Computed properties of RbSnSb (P3m1)

The starting structure is a calculated one from the Alexandria database (agm001263799).

How was it computed?
r2SCAN: meta-GGA DFT (VASP), gave the structure
HSE06: hybrid DFT (VASP), at the r2SCAN geometry

Computing times, on virtual CPUs of a shared Intel Xeon server
Method | k-points | One run
r2SCAN (VASP) | 7×7×4 | not given
MS2 (GPAW) | 7×7×4 | 2.1 min on 2 CPUs
TM (VASP) | 7×7×4 | not given
HSE06 (VASP) | 4×4×2 | not given
M06-SX (VASP) | 4×4×2 | not given
One run is the wall time to compute the 3-atom cell from scratch, at fixed geometry with those k-points, plus any analysis of its bands, orbitals and charges, which differs between methods.

Spin-orbit coupling is left out of the gap, though the crystal holds Sb. A mobility here is the drift mobility that phonons alone allow, with no impurities, defects or alloy disorder; a Hall mobility can be 0.6 to 2 times that. It is from the Boltzmann equation at the r2SCAN geometry, with bands fitted to a separate HSE06 run and spin–orbit coupling added. The phonons and couplings are PBEsol's, as the program for them takes no meta-GGA. The phonons are adjusted to match the speeds of sound and zone-centre vibrations of r2SCAN (VASP), and PBEsol's permittivity is lowered by a rule tuned to measured ones. In tests with r2SCAN the mobility was 0.7 to 1.2 times the highest measured one for the purest crystals (Si, Ge, GaAs and InP). Across 33 crystals this ratio was typically 1.3, as it was with PBEsol, and between 0.8 and 5 in four cases out of five. A change of under about 10% can be numerical.

Where are the atoms?
{"space_group": "P3m1 (No. 156)", "abc_angstrom": [4.461, 4.461, 6.814], "angles": [90, 90, 120], "sites": [["Rb", "1a", 0, 0, 0.0006], ["Sn", "1b", 0.3333, 0.6667, 0.4092], ["Sb", "1c", 0.6667, 0.3333, 0.6142]]}

What does the calculation predict?
Band gap (eV): r2SCAN gives 0.36, HSE06 gives 0.48
Formation energy (eV/atom): r2SCAN gives −0.420
Volume per atom (Å³): r2SCAN gives 39.14
Electron mobility at 300 K (mean over directions), in cm²/(V s): r2SCAN gives 2276

In r2SCAN the gap is indirect; the valence edge is mainly Sb p and Sn p.

What is known of its stability?
At 0 K, r2SCAN finds no imaginary vibration at the zone centre.